Relaxed structures: Sc3BPb

In Sc3BPb, every Pb atom was replaced by In or Sn. Each began in the structure of Sc3BPb, and the atoms and the lattice relaxed within its symmetry.

Sc3BPb (Pm-3m), relaxed in BLYP (SIESTA):
{"group": "Pm-3m", "cell": {"a": 4.741}, "sites": [["B", "1b", 0.5, 0.5, 0.5], ["Pb", "1a", 0, 0, 0], ["Sc", "3c", 0, 0.5, 0.5]]}

Sc3BIn (Pm-3m), relaxed in BLYP (SIESTA):
{"group": "Pm-3m", "cell": {"a": 4.741}, "sites": [["B", "1b", 0.5, 0.5, 0.5], ["In", "1a", 0, 0, 0], ["Sc", "3c", 0, 0.5, 0.5]]}

Sc3BSn (Pm-3m), relaxed in BLYP (SIESTA):
{"group": "Pm-3m", "cell": {"a": 4.71}, "sites": [["B", "1b", 0.5, 0.5, 0.5], ["Sc", "3c", 0, 0.5, 0.5], ["Sn", "1a", 0, 0, 0]]}

Sc3BSn (Pm-3m), held on the lattice of Sc3BPb, relaxed in BLYP (SIESTA):
{"group": "Pm-3m", "cell": {"a": 4.741}, "sites": [["B", "1b", 0.5, 0.5, 0.5], ["Sc", "3c", 0, 0.5, 0.5], ["Sn", "1a", 0, 0, 0]]}
